Relaxed structures: PdSeS

In PdSeS, one S atom in 8 was replaced by P, As or Sb. All runs used one cell of 24 atoms, in which the atoms and the lattice relaxed.

P substituting for S in PdSeS (Pca21), 1 in 8, relaxed in PBEsol:
24
Lattice="-0.011 5.7632 5.7024 -0.022 -5.7575 5.6973 6.8673 0.0278 5.6676" pbc="T T T"
Pd 0.06 1.513 2.86
Se 2.81 0.802 3.442
S 2.802 -2.12 5.07
Pd 3.436 1.492 5.724
Se 0.688 -4.947 6.287
Se 4.125 -0.793 6.301
Se 0.65 0.818 6.337
P 4.188 -3.652 7.881
S 0.639 -2.072 7.901
S 4.012 2.095 7.917
S 0.592 3.669 7.91
Pd 3.5 -1.512 8.563
Pd 3.42 4.252 8.58
Se 6.179 -0.716 9.122
Se 2.692 0.78 9.149
S 2.804 -2.124 10.72
S 6.261 2.151 10.689
S 6.162 -3.601 10.754
Pd 6.819 -1.436 11.393
Pd 3.397 1.492 11.448
Pd 6.841 4.324 11.389
Se 4.068 -0.78 12.024
Pd 6.617 1.57 14.198
Se 6.115 -0.774 14.817

As substituting for S in PdSeS (Pca21), 1 in 8, relaxed in PBEsol:
24
Lattice="-0.0088 5.7901 5.7302 -0.0077 -5.774 5.7139 6.8736 0.0183 5.7038" pbc="T T T"
Pd 0.039 1.509 2.888
Se 2.769 0.77 3.495
S 2.812 -2.127 5.089
Pd 3.423 1.503 5.751
Se 0.699 -4.973 6.338
Se 4.122 -0.782 6.328
Se 0.661 0.815 6.346
As 4.269 -3.659 7.905
S 0.636 -2.093 7.936
S 4.012 2.123 7.935
S 0.615 3.704 7.954
Pd 3.488 -1.447 8.606
Pd 3.407 4.27 8.614
Se 2.653 0.824 9.149
Se 6.181 -0.745 9.184
S 6.221 -3.634 10.81
S 2.816 -2.121 10.753
S 6.256 2.148 10.764
Pd 3.373 1.492 11.436
Pd 6.843 -1.458 11.457
Pd 6.863 4.322 11.461
Se 4.059 -0.769 12.066
Pd 6.781 1.545 14.309
Se 6.162 -0.784 14.902

Sb substituting for S in PdSeS (Pca21), 1 in 8, relaxed in PBEsol:
24
Lattice="0.0004 5.8231 5.7491 0.0226 -5.7902 5.7151 7.0149 0.0113 5.7471" pbc="T T T"
Pd 0.039 1.514 2.903
Se 2.744 0.71 3.578
S 2.906 -2.146 5.117
Pd 3.475 1.516 5.781
Pd 0.031 4.322 5.783
Se 4.212 -0.757 6.345
Se 0.738 -4.996 6.365
Se 0.687 0.81 6.354
Sb 4.449 -3.686 7.937
S 0.642 -2.103 7.942
S 4.08 2.161 7.947
S 0.661 3.745 7.984
Pd 0.018 1.53 8.644
Pd 3.456 4.286 8.647
Pd 3.607 -1.361 8.65
Se 2.688 0.869 9.134
Se 6.333 -0.754 9.238
S 2.911 -2.122 10.759
S 6.433 2.165 10.826
S 6.429 -3.652 10.862
Pd 3.428 1.484 11.407
Pd 6.991 -1.465 11.514
Se 4.128 -0.76 12.092
Se 6.355 -0.789 14.981
